HfAuN (R-3m)

The starting structure is a calculated one from the Alexandria database (agm001048360).

We optimised the atoms and lattice with plane-wave r2SCAN in our DFT code, keeping the symmetry. For comparison we relaxed it with PBEsol (our DFT code) and the machine-learned potential SevenNet-l3i5.

Computing times, on virtual CPUs of a shared AMD EPYC server
Method | k-points | One run
r2SCAN (our DFT code) | 8×8×8 | 46 s on 1 CPU
r2SCAN (VASP) | 8×8×8 | not given
PBEsol (our DFT code) | 8×8×8 | 31 s on 1 CPU
r2SCAN+rVV10+SOC (our DFT code) | 8×8×8 | 50 s on 2 CPUs
MGGAC (VASP) | 8×8×8 | not given
HSE06 (our DFT code) | 4×4×4 | 46 s on 1 CPU
SevenNet-l3i5 | n/a | under 1 s on 1 CPU
One run is the wall time to compute the 6-atom cell from scratch, at fixed geometry with those k-points, plus any analysis of its bands, orbitals and charges, which differs between methods. Semilocal runs correct the energies, forces and stresses of HSE06 (our DFT code) for a coarse k-mesh, and a single run's time leaves them out.

The crystal is trigonal (R-3m). Its primitive cell in fractional coordinates:
a, b, c = 3.542, 3.542, 9.242 Å; α, β, γ = 78.95°, 78.95°, 60°
N 0.3659 0.3659 0.9022
N 0.6341 0.6341 0.0978
Hf 0.2846 0.2846 0.1463
Hf 0.7154 0.7154 0.8537
Au 0.129 0.129 0.6129
Au 0.871 0.871 0.3871

Formation energy (eV/atom): r2SCAN gives −1.226, PBEsol gives −1.096, SevenNet-l3i5 gives −1.075
Volume per atom (Å³): r2SCAN gives 16.32, PBEsol gives 15.93, SevenNet-l3i5 gives 16.50
Bulk modulus (GPa): PBEsol gives 151, SevenNet-l3i5 gives 139
Shear modulus (GPa): PBEsol gives 48, SevenNet-l3i5 gives 35
Debye temperature from elasticity (K): PBEsol gives 252, SevenNet-l3i5 gives 217
Highest TO phonon at Γ (cm⁻¹): PBEsol gives 630, SevenNet-l3i5 gives 518

It has no band gap in r2SCAN.

At 0 K, PBEsol finds no imaginary vibration at the zone centre.